Computed properties of TiMo4Ge3 (I4/mmm)

This crystal was modelled from TiRu4Ge3 (I4/mmm) by replacing Ru by Mo.

Method
Structure relaxed by r2SCAN in our DFT code. Also run on that structure: RPA@r2SCAN (VASP). Relaxed separately: the hybrid HSE06 (our DFT code) and PBEsol (our DFT code).

Computing times, on virtual CPUs of a shared AMD EPYC server
Method | k-points | One run
r2SCAN (our DFT code) | 9×9×9 | 53 s on 1 CPU
PBEsol (our DFT code) | 9×9×9 | 39 s on 1 CPU
r2SCAN (our DFT code, second run) | 9×9×9 | 34 s on 1 CPU
HSE06 (our DFT code) | 7×7×7 | 44 s on 6 CPUs
RPA@r2SCAN (VASP) | n/a | not given
One run is the wall time to compute the 8-atom cell from scratch, at fixed geometry with those k-points, plus any analysis of its bands, orbitals and charges, which differs between methods. The RPA's time for a cell covers about twenty starts of its program, on the primitive cell and several k-meshes, which count as one run.

The RPA's numerical error is about 5 meV per atom in a crystal with a clear gap and 15 in one without, or at times three times that, so it doesn't resolve smaller differences. HSE06 tends to make a metal's bands too wide and its moments too large, so a GGA is often nearer to measurement. The density of states is a broadened average over interpolated bands, and can be 20% or more from the value at the Fermi level itself.

Structure
data_TiMo4Ge3
_symmetry_space_group_name_H-M 'I4/mmm'
_symmetry_Int_Tables_number 139
_cell_length_a 4.555
_cell_length_b 4.555
_cell_length_c 11.727
_cell_angle_alpha 90
_cell_angle_beta 90
_cell_angle_gamma 90
loop_
_atom_site_label
_atom_site_fract_x
_atom_site_fract_y
_atom_site_fract_z
Ti1 0 0 0
Ge1 0 0 0.5
Ge2 0 0 0.2434
Mo1 0 0.5 0.1371

Stability
At 0 K, PBEsol finds no imaginary vibration at the zone centre, though the machine-learned potential PET-OMat-S finds it unstable, with imaginary vibration in a supercell of 64 atoms (down to 34i cm⁻¹).

Properties
Property | r2SCAN | HSE06 | PBEsol | RPA@r2SCAN
Formation energy (eV/atom) | 0.009 | −0.007 | −0.069 | −0.016
Volume per atom (Å³) | 15.21 | 15.09 | 14.91 | n/a
Bulk modulus (GPa) | 186 | 193 | 194 | n/a
Density of states at E_F (states/eV per atom) | 0.77 | 0.51 | 0.90 | n/a
Shear modulus (GPa) | 61 | 76 | n/a | n/a
Debye temperature from elasticity (K) | 354 | 394 | n/a | n/a

It has no band gap in r2SCAN, and the states at the Fermi level are mainly Mo d. It has none in HSE06 either.